Relaxed structures: In5Sn2

Films of In5Sn2 with (001) faces were cut to different thicknesses. Each has the bulk's composition, and bare surfaces. Indices refer to the conventional cell of the ordered crystal (C2/m). On the cubic axes of the simpler crystal in which In and Sn aren't told apart, (001) is of the type {210}. The in-plane lattice was held at the bulk's, and all atoms relaxed.

In5Sn2 (C2/m), relaxed in PBEsol:
{"group": "C2/m", "cell": {"a": 10.517, "b": 4.672, "c": 7.44, "beta": 97.84}, "sites": [["In", "2a", 0, 0, 0], ["In", "4i", 0.1437, 0, 0.4283], ["In", "4i", 0.214, 0.5, 0.1405], ["Sn", "4i", 0.0712, 0.5, 0.7118]]}

The (001) surface of In5Sn2 (C2/m), 7.4 Å film, relaxed in PBEsol:
7
Lattice="5.7532 0.0011 0 -1.8966 4.2681 0 0 0 19.3102" pbc="T T F"
In 2.356 3.602 6.609
Sn -0.581 2.297 7.648
In 2.119 0.942 8.496
In 2.932 3.858 9.655
In -0.112 2.506 10.814
Sn 2.589 1.15 11.662
In 3.508 4.114 12.701

The (001) surface of In5Sn2 (C2/m), 14.7 Å film, relaxed in PBEsol:
14
Lattice="5.7532 0.0011 0 -1.8966 4.2681 0 0 0 26.6795" pbc="T T F"
In 2.52 3.675 6.674
Sn -0.436 2.362 7.542
In 2.25 1 8.451
In 3.155 3.957 9.728
In 0.188 2.639 10.64
Sn 2.931 1.302 11.685
In 0.062 0.027 12.827
In 1.021 3.009 13.852
Sn 3.906 1.735 14.995
In 0.895 0.398 16.039
In 1.785 3.349 16.951
In 4.587 2.038 18.228
Sn 1.519 0.675 19.137
In 2.419 3.631 20.006

The (001) surface of In5Sn2 (C2/m), 22.1 Å film, relaxed in PBEsol:
21
Lattice="5.7532 0.0011 0 -1.8966 4.2681 0 0 0 34.0488" pbc="T T F"
In 2.3 3.578 6.709
Sn -0.653 2.265 7.632
In 2.076 0.922 8.514
In 3.037 3.905 9.748
In 0.094 2.597 10.689
Sn 2.853 1.268 11.734
In 0.023 0.01 12.81
In 1.021 3.009 13.872
Sn 3.939 1.75 14.92
In 1.035 0.46 15.979
In 2.008 3.448 17.024
In -0.877 2.166 18.07
Sn 1.973 0.877 19.128
In 2.994 3.886 20.177
In 0.136 2.616 21.239
Sn 3.059 1.359 22.314
In 0.065 0.029 23.36
In 0.978 2.99 24.301
In 3.836 1.704 25.535
Sn 0.811 0.361 26.417
In 1.715 3.317 27.34
